Relaxed structures: BaCaZnSe3

The Ca and Ba atoms of BaCaZnSe3 were arranged in different patterns on the sites that they share. All patterns used one cell of 24 atoms with 8 of these sites, and the atoms and the lattice relaxed.

BaCaZnSe3 (P21/m), relaxed in r2SCAN (VASP):
{"group": "P2_1/m", "cell": {"a": 4.247, "b": 11.051, "c": 7.386, "beta": 106.7}, "sites": [["Ba", "2e", 0.2523, 0.75, 0.5044], ["Ca", "2a", 0, 0, 0], ["Se", "2e", 0.0672, 0.25, 0.1347], ["Se", "4f", 0.3641, 0.0709, 0.7284], ["Zn", "2e", 0.4637, 0.25, 0.9281]]}

BaCaZnSe3 (P21/m), relaxed in PBEsol (VASP):
{"group": "P2_1/m", "cell": {"a": 4.193, "b": 10.888, "c": 7.268, "beta": 106.77}, "sites": [["Ba", "2e", 0.2516, 0.75, 0.5032], ["Ca", "2a", 0, 0, 0], ["Se", "2e", 0.0689, 0.25, 0.1379], ["Se", "4f", 0.3621, 0.0691, 0.7242], ["Zn", "2e", 0.4643, 0.25, 0.9289]]}

BaCaZnSe3 (P1), P1 order with 67% unlike pairs, relaxed in PBEsol (VASP):
24
Lattice="-2.0657 6.7991 0.2093 8.3377 0.0227 0.0109 -4.182 -0.3774 -11.6936" pbc="T T T"
Ca 4.121 -0.314 -11.621
Se -2.102 1.605 -10.807
Se 2.065 1.679 -10.776
Ba -4.185 3.195 -8.974
Ca 0 2.933 -8.909
Zn -2.104 0.127 -8.84
Zn 2.071 0.24 -8.801
Se -1.972 5.464 -8.517
Se 2.007 5.534 -8.549
Se -2.155 1.714 -7.029
Se 2.123 1.807 -6.956
Ba -0.008 -0.112 -5.775
Ca 2.093 6.602 -5.676
Se 0.068 4.719 -4.472
Se 4.144 4.669 -4.522
Se 4.23 0.911 -3.09
Se -0.105 0.974 -2.741
Ca -2.054 3.466 -2.65
Zn 4.198 6.216 -2.662
Zn 0.002 6.3 -2.642
Ba 2.107 3.279 -2.447
Se -0.192 4.828 -0.696
Se 4.406 4.752 -0.704
Ba 2.153 6.733 0.166

BaCaZnSe3 (P1), P1 order with 61% unlike pairs, relaxed in r2SCAN (VASP):
24
Lattice="-2.1059 7.0181 0.2819 8.4606 0.0112 0.0008 -4.231 -0.4458 -11.5814" pbc="T T T"
Ca 4.211 -0.416 -11.508
Se -2.038 1.474 -10.787
Se 2.037 1.529 -10.818
Ca -0.01 2.997 -9.01
Ba -4.237 3.206 -9.003
Zn -2.114 0.046 -8.788
Zn 2.108 0.116 -8.792
Se -2.024 5.596 -8.543
Se 2.068 5.661 -8.398
Se -2.157 1.694 -7.017
Se 2.134 1.754 -7.01
Ba 0.008 -0.221 -5.797
Ca 4.222 -0.166 -5.822
Se 0.145 4.925 -4.357
Se 4.109 4.931 -4.358
Se 4.242 0.909 -2.895
Se -0.009 0.877 -2.733
Zn 0.04 6.474 -2.508
Zn 4.208 6.456 -2.486
Ba 6.353 3.456 -2.376
Ba 2.126 3.397 -2.281
Se 4.258 5.118 -0.405
Se -0.004 5.153 -0.44
Ca 2.145 7.021 0.265

BaCaZnSe3 (P1), P1 order with 61% unlike pairs, relaxed in PBEsol (VASP):
24
Lattice="-2.0798 6.9132 0.2791 8.3523 0.0098 0.0017 -4.1781 -0.4406 -11.4214" pbc="T T T"
Ca 4.154 -0.412 -11.342
Se 2.008 1.531 -10.686
Se -2.014 1.47 -10.65
Ca -0.012 2.948 -8.876
Ba -4.183 3.154 -8.887
Zn -2.087 0.028 -8.663
Zn 2.08 0.121 -8.668
Se -1.999 5.495 -8.417
Se 2.032 5.55 -8.266
Se -2.13 1.693 -6.91
Se 2.104 1.76 -6.895
Ba 0.007 -0.217 -5.717
Ca 4.167 -0.159 -5.74
Se 0.144 4.822 -4.316
Se 4.054 4.83 -4.312
Se 4.19 0.912 -2.864
Se -0.008 0.879 -2.7
Zn 0.038 6.378 -2.479
Zn 4.162 6.357 -2.448
Ba 6.272 3.41 -2.347
Ba 2.098 3.35 -2.242
Se 4.205 5.011 -0.378
Se -0.008 5.053 -0.42
Ca 2.116 6.916 0.258

BaCaZnSe3 (Cm), relaxed in PBEsol (VASP):
{"group": "Cm", "cell": {"a": 8.338, "b": 23.417, "c": 7.045, "beta": 107.27}, "sites": [["Ba", "4b", 0.0006, 0.2547, 0.4996], ["Ba", "4b", 0.37, 0.126, 0.983], ["Ca", "2a", 0.2512, 0.5, 0.5076], ["Ca", "2a", 0.2524, 0, 0.5166], ["Ca", "4b", 0.3755, 0.3792, 0.0003], ["Se", "2a", 0.4132, 0, 0.1592], ["Se", "2a", 0.4173, 0.5, 0.1632], ["Se", "4b", 0.0349, 0.0786, 0.697], ["Se", "4b", 0.0626, 0.4215, 0.6976], ["Se", "4b", 0.1843, 0.1648, 0.2874], ["Se", "4b", 0.2096, 0.335, 0.2842], ["Se", "4b", 0.342, 0.258, 0.864], ["Zn", "2a", 0.1043, 0, 0.9338], ["Zn", "2a", 0.1121, 0.5, 0.9364], ["Zn", "4b", 0.1454, 0.2499, 0.0785]]}
